Relaxed structures: Zr3TiNb2Ge4

Shear strain was applied to Zr3TiNb2Ge4 between [001] and [010]. The strain is the decrease of the right angle between them, in hundredths of a radian. Indices refer to the conventional cell of the ordered crystal (Amm2). On the tetragonal axes of the simpler crystal in which Zr and Ti aren't told apart, [001] is of the type <110> and [010] is of the type <110>. Only the atoms relaxed in the strained cells.

Zr3TiNb2Ge4 (Amm2), +2.25% shear strain between [001] and [010], relaxed in r2SCAN:
{"group": "Pm", "cell": {"a": 6.868, "b": 3.722, "c": 7.024, "beta": 90.68}, "sites": [["Ge", "1b", 0.1321, 0.5, 0.378], ["Ge", "1b", 0.3621, 0.5, 0.8613], ["Ge", "1b", 0.6269, 0.5, 0.1281], ["Ge", "1b", 0.8801, 0.5, 0.6335], ["Nb", "1b", 0.0004, 0.5, 0.0009], ["Nb", "1b", 0.5005, 0.5, 0.5015], ["Ti", "1a", 0.1759, 0, 0.6686], ["Zr", "1a", 0.3214, 0, 0.1694], ["Zr", "1a", 0.675, 0, 0.827], ["Zr", "1a", 0.8256, 0, 0.3317]]}

Zr3TiNb2Ge4 (Amm2), +2.25% shear strain between [001] and [010], relaxed in PBEsol:
{"group": "Pm", "cell": {"a": 6.824, "b": 3.673, "c": 6.98, "beta": 90.71}, "sites": [["Ge", "1b", 0.1326, 0.5, 0.3779], ["Ge", "1b", 0.3618, 0.5, 0.8608], ["Ge", "1b", 0.6269, 0.5, 0.1283], ["Ge", "1b", 0.8801, 0.5, 0.6341], ["Nb", "1b", 0.0002, 0.5, 0.0014], ["Nb", "1b", 0.501, 0.5, 0.5013], ["Ti", "1a", 0.1758, 0, 0.6682], ["Zr", "1a", 0.3214, 0, 0.169], ["Zr", "1a", 0.6746, 0, 0.8271], ["Zr", "1a", 0.8256, 0, 0.3319]]}

Zr3TiNb2Ge4 (Amm2), +2.25% shear strain between [001] and [010], relaxed in HSE06:
{"group": "Pm", "cell": {"a": 6.841, "b": 3.712, "c": 6.997, "beta": 90.65}, "sites": [["Ge", "1b", 0.1322, 0.5, 0.3775], ["Ge", "1b", 0.3621, 0.5, 0.8612], ["Ge", "1b", 0.627, 0.5, 0.1284], ["Ge", "1b", 0.8797, 0.5, 0.6337], ["Nb", "1b", 0.0006, 0.5, 0.0005], ["Nb", "1b", 0.4999, 0.5, 0.5018], ["Ti", "1a", 0.1761, 0, 0.6683], ["Zr", "1a", 0.3215, 0, 0.1692], ["Zr", "1a", 0.6752, 0, 0.8275], ["Zr", "1a", 0.8256, 0, 0.332]]}

Zr3TiNb2Ge4 (Amm2), +4.5% shear strain between [001] and [010], relaxed in r2SCAN:
{"group": "Pm", "cell": {"a": 6.79, "b": 3.722, "c": 7.102, "beta": 90.68}, "sites": [["Ge", "1b", 0.1313, 0.5, 0.3769], ["Ge", "1b", 0.3626, 0.5, 0.8608], ["Ge", "1b", 0.6263, 0.5, 0.1289], ["Ge", "1b", 0.8812, 0.5, 0.6342], ["Nb", "1b", 0.5002, 0.5, 0.5022], ["Nb", "1b", 0.9999, 0.5, 0.0011], ["Ti", "1a", 0.1798, 0, 0.6648], ["Zr", "1a", 0.3185, 0, 0.1665], ["Zr", "1a", 0.6779, 0, 0.8299], ["Zr", "1a", 0.8224, 0, 0.3349]]}

Zr3TiNb2Ge4 (Amm2), +4.5% shear strain between [001] and [010], relaxed in PBEsol:
{"group": "Pm", "cell": {"a": 6.747, "b": 3.673, "c": 7.057, "beta": 90.71}, "sites": [["Ge", "1b", 0.1317, 0.5, 0.3766], ["Ge", "1b", 0.3622, 0.5, 0.8602], ["Ge", "1b", 0.6263, 0.5, 0.1292], ["Ge", "1b", 0.8813, 0.5, 0.6349], ["Nb", "1b", 0.5008, 0.5, 0.502], ["Nb", "1b", 0.9997, 0.5, 0.0015], ["Ti", "1a", 0.1795, 0, 0.6644], ["Zr", "1a", 0.3185, 0, 0.1662], ["Zr", "1a", 0.6775, 0, 0.83], ["Zr", "1a", 0.8225, 0, 0.3351]]}

Zr3TiNb2Ge4 (Amm2), +4.5% shear strain between [001] and [010], relaxed in HSE06:
{"group": "Pm", "cell": {"a": 6.763, "b": 3.712, "c": 7.075, "beta": 90.65}, "sites": [["Ge", "1b", 0.1314, 0.5, 0.3763], ["Ge", "1b", 0.3626, 0.5, 0.8608], ["Ge", "1b", 0.6264, 0.5, 0.1291], ["Ge", "1b", 0.8808, 0.5, 0.6344], ["Nb", "1b", 0.0001, 0.5, 0.0007], ["Nb", "1b", 0.4995, 0.5, 0.5025], ["Ti", "1a", 0.1801, 0, 0.6643], ["Zr", "1a", 0.3185, 0, 0.1663], ["Zr", "1a", 0.6782, 0, 0.8304], ["Zr", "1a", 0.8224, 0, 0.3352]]}

Zr3TiNb2Ge4 (Amm2), +6.75% shear strain between [001] and [010], relaxed in r2SCAN:
{"group": "Pm", "cell": {"a": 6.711, "b": 3.722, "c": 7.18, "beta": 90.68}, "sites": [["Ge", "1b", 0.1304, 0.5, 0.3757], ["Ge", "1b", 0.363, 0.5, 0.8601], ["Ge", "1b", 0.6256, 0.5, 0.1297], ["Ge", "1b", 0.8823, 0.5, 0.6349], ["Nb", "1b", 0.4998, 0.5, 0.503], ["Nb", "1b", 0.9995, 0.5, 0.0012], ["Ti", "1a", 0.1836, 0, 0.6609], ["Zr", "1a", 0.3155, 0, 0.1637], ["Zr", "1a", 0.6808, 0, 0.8327], ["Zr", "1a", 0.8193, 0, 0.3381]]}

Zr3TiNb2Ge4 (Amm2), +6.75% shear strain between [001] and [010], relaxed in PBEsol:
{"group": "Pm", "cell": {"a": 6.669, "b": 3.673, "c": 7.135, "beta": 90.71}, "sites": [["Ge", "1b", 0.1309, 0.5, 0.3753], ["Ge", "1b", 0.3628, 0.5, 0.8595], ["Ge", "1b", 0.6256, 0.5, 0.1301], ["Ge", "1b", 0.8824, 0.5, 0.6356], ["Nb", "1b", 0.5005, 0.5, 0.5027], ["Nb", "1b", 0.9993, 0.5, 0.0016], ["Ti", "1a", 0.1832, 0, 0.6607], ["Zr", "1a", 0.3156, 0, 0.1634], ["Zr", "1a", 0.6803, 0, 0.8328], ["Zr", "1a", 0.8195, 0, 0.3382]]}

Zr3TiNb2Ge4 (Amm2), +6.75% shear strain between [001] and [010], relaxed in HSE06:
{"group": "Pm", "cell": {"a": 6.686, "b": 3.712, "c": 7.153, "beta": 90.65}, "sites": [["Ge", "1b", 0.1305, 0.5, 0.3751], ["Ge", "1b", 0.363, 0.5, 0.8602], ["Ge", "1b", 0.6257, 0.5, 0.13], ["Ge", "1b", 0.8821, 0.5, 0.6351], ["Nb", "1b", 0.4992, 0.5, 0.5033], ["Nb", "1b", 0.9997, 0.5, 0.001], ["Ti", "1a", 0.1841, 0, 0.6602], ["Zr", "1a", 0.3154, 0, 0.1633], ["Zr", "1a", 0.6812, 0, 0.8333], ["Zr", "1a", 0.8192, 0, 0.3385]]}
